Computed properties of HfMo3W2N6 (P3m1)

HfMo3W2N6 was built from HfMo3Cr2N6 (P3m1; itself made from MoN by substitution) by replacing Cr by W.

Method
We optimised the atoms and lattice with plane-wave r2SCAN in VASP, keeping the symmetry. We then ran the hybrid HSE06 (VASP) on the result. For comparison we relaxed it with PBEsol (VASP) and the machine-learned potential MACE-MPA-0.

Computing times, on virtual CPUs of a shared Intel Xeon server
Method | k-points | One run
r2SCAN (VASP) | 13×13×2 | not given
r2SCAN (GPAW) | 13×13×2 | 4 min on 8 CPUs
PBEsol (VASP) | 13×13×2 | not given
rSCAN (VASP) | 13×13×2 | not given
HSE06 (VASP) | 12×12×2 | not given
MACE-MPA-0 | n/a | under 1 s on 1 CPU
One run is the wall time to compute the 12-atom cell from scratch, at fixed geometry with those k-points, plus any analysis of its bands, orbitals and charges, which differs between methods. HSE06 (VASP) takes its exact exchange from every second k-point along each axis.

A machine-learned potential finds that this structure, once disturbed, distorts and gains at least 12 meV per atom. HSE06 tends to make a metal's bands too wide and its moments too large, so a GGA is often nearer to measurement. The density of states is a broadened average over interpolated bands, and can be 20% or more from the value at the Fermi level itself.

Structure
The crystal is trigonal (P3m1). Its primitive cell in POSCAR format:
HfMo3W2N6
1.0
2.8785 0 0
-1.4393 2.4929 0
0 0 17.24
N W Mo Hf
6 2 3 1
Direct
0.6667 0.3333 0.0786
0.3333 0.6667 0.2541
0.6667 0.3333 0.4194
0.3333 0.6667 0.5858
0.6667 0.3333 0.7482
0.3333 0.6667 0.9133
0 0 0.3367
0 0 0.6673
0 0 0.9963
0 0 0.5021
0 0 0.8327
0 0 0.1655

Stability
At 0 K, MACE-MPA-0 finds it unstable, with imaginary vibration in a supercell of 48 atoms (down to 82i cm⁻¹).

Properties
Property | Method and value
Formation energy (eV/atom) | r2SCAN gives −0.592, PBEsol gives −0.705, MACE-MPA-0 gives −0.453
Volume per atom (Å³) | r2SCAN gives 10.31, PBEsol gives 10.12, MACE-MPA-0 gives 10.34
Bulk modulus (GPa) | MACE-MPA-0 gives 369
Density of states within 0.4 eV of E_F (states/eV per atom) | r2SCAN gives 0.38, HSE06 gives 0.30, PBEsol gives 0.39

It has no band gap in r2SCAN, and the states at the Fermi level are mainly Mo d and W d. It has none in HSE06 either.